Relaxed structures: In3PAsSb

Films of In3PAsSb with (010) faces were cut to different thicknesses. Each has the bulk's composition, and bare surfaces. Indices refer to the conventional cell of the ordered crystal (Cm). The in-plane lattice was held at the bulk's, and all atoms relaxed.

The (010) surface of In3PAsSb (Cm), 4.4 Å film, relaxed in PBEsol (GPAW):
12
Lattice="13.0406 0.0004 0 -0.002 6.1398 0 0 0 15.1781" pbc="T T F"
Sb 0.021 4.363 5.966
As 8.637 4.379 6.254
P 4.378 4.376 6.436
In 10.799 3.248 7.192
In 2.265 3.28 7.259
In 6.494 3.379 7.393
In 13.015 0.309 7.785
In 8.786 0.211 7.92
In 4.28 0.178 7.986
P 10.899 1.306 8.742
As 2.118 1.309 8.924
Sb 6.542 1.293 9.212
